Tetragonal Mg2Li2H3F3 from first principles

This crystal was derived from Mg2Ag2H3F3 (P-4m2; itself made from AgCuF3 by substitution) by replacing Ag by Li.

We optimised the atoms and lattice with plane-wave PBE in Quantum ESPRESSO, keeping the symmetry. For comparison we relaxed it with the machine-learned potential PET-MAD-S 1.6.

Computing times, on virtual CPUs of a shared server
Method | k-points | One run
PBE (Quantum ESPRESSO) | 8×8×4 | 99 s on 2 CPUs
PET-MAD-S 1.6 | n/a | under 1 s on 1 CPU
One run is the wall time to compute the 10-atom cell from scratch, at fixed geometry with those k-points, plus any analysis of its bands, orbitals and charges, which differs between methods.

A machine-learned potential finds that this structure, once disturbed, distorts and gains at least 149 meV per atom.

The crystal is tetragonal (P-4m2). Its primitive cell in extended XYZ format, in Å:
10
Lattice="3.8737 0 0 0 3.8737 0 0 0 7.6708" pbc="T T T"
H 0 0 0
H 1.937 0 5.781
H 0 1.937 1.89
F 0 1.937 5.806
F 0 0 3.835
F 1.937 0 1.865
Mg 0 0 5.801
Mg 0 0 1.869
Li 1.937 1.937 0
Li 1.937 1.937 3.835

Mg has 3 F at 1.94 to 1.97 and 3 H at 1.87 to 1.94 Å.

At 0 K, PET-MAD-S 1.6 finds it unstable, with imaginary vibration at the zone centre (down to 241i cm⁻¹).

Property | PBE | PET-MAD-S 1.6
Band gap (eV) | 3.85 | n/a
Formation energy (eV/atom) | −1.599 | −1.737
Volume per atom (Å³) | 11.51 | 11.15
Harmonic-mean electron mass (m_e) | 1.071 | n/a

In PBE the gap is indirect; the valence edge is mainly H s.